Relaxed structures: LaRhAsF

In LaRhAsF, every Rh atom was replaced by Ga, Pd or Pt. Each began in the structure of LaRhAsF, and the atoms and the lattice relaxed within its symmetry.

LaRhAsF (P4/nmm), relaxed in HSE06:
{"group": "P4/nmm", "origin": 2, "cell": {"a": 4.008, "c": 8.748}, "sites": [["As", "2c", 0.25, 0.25, 0.1644], ["F", "2b", 0.25, 0.75, 0.5], ["La", "2c", 0.25, 0.25, 0.6877], ["Rh", "2a", 0.25, 0.75, 0]]}

LaGaAsF (P4/nmm), unstable to distortion according to a learned potential, relaxed in PBEsol:
{"group": "P4/nmm", "origin": 2, "cell": {"a": 3.918, "c": 10.372}, "sites": [["As", "2c", 0.25, 0.25, 0.2213], ["F", "2b", 0.25, 0.75, 0.5], ["Ga", "2a", 0.25, 0.75, 0], ["La", "2c", 0.25, 0.25, 0.6568]]}

LaGaAsF (P4/nmm), unstable to distortion according to a learned potential, relaxed in HSE06:
{"group": "P4/nmm", "origin": 2, "cell": {"a": 3.961, "c": 10.569}, "sites": [["As", "2c", 0.25, 0.25, 0.2225], ["F", "2b", 0.25, 0.75, 0.5], ["Ga", "2a", 0.25, 0.75, 0], ["La", "2c", 0.25, 0.25, 0.6551]]}

LaPdAsF (P4/nmm), relaxed in PBEsol:
{"group": "P4/nmm", "origin": 2, "cell": {"a": 4.075, "c": 8.537}, "sites": [["As", "2c", 0.25, 0.25, 0.177], ["F", "2b", 0.25, 0.75, 0.5], ["La", "2c", 0.25, 0.25, 0.6836], ["Pd", "2a", 0.25, 0.75, 0]]}

LaPdAsF (P4/nmm), relaxed in HSE06:
{"group": "P4/nmm", "origin": 2, "cell": {"a": 4.142, "c": 8.518}, "sites": [["As", "2c", 0.25, 0.25, 0.172], ["F", "2b", 0.25, 0.75, 0.5], ["La", "2c", 0.25, 0.25, 0.685], ["Pd", "2a", 0.25, 0.75, 0]]}

LaPtAsF (P4/nmm), unstable to distortion according to a learned potential, relaxed in PBEsol:
{"group": "P4/nmm", "origin": 2, "cell": {"a": 4.03, "c": 8.633}, "sites": [["As", "2c", 0.25, 0.25, 0.1878], ["F", "2b", 0.25, 0.75, 0.5], ["La", "2c", 0.25, 0.25, 0.6861], ["Pt", "2a", 0.25, 0.75, 0]]}

LaPtAsF (P4/nmm), unstable to distortion according to a learned potential, relaxed in HSE06:
{"group": "P4/nmm", "origin": 2, "cell": {"a": 4.047, "c": 8.744}, "sites": [["As", "2c", 0.25, 0.25, 0.1859], ["F", "2b", 0.25, 0.75, 0.5], ["La", "2c", 0.25, 0.25, 0.6869], ["Pt", "2a", 0.25, 0.75, 0]]}
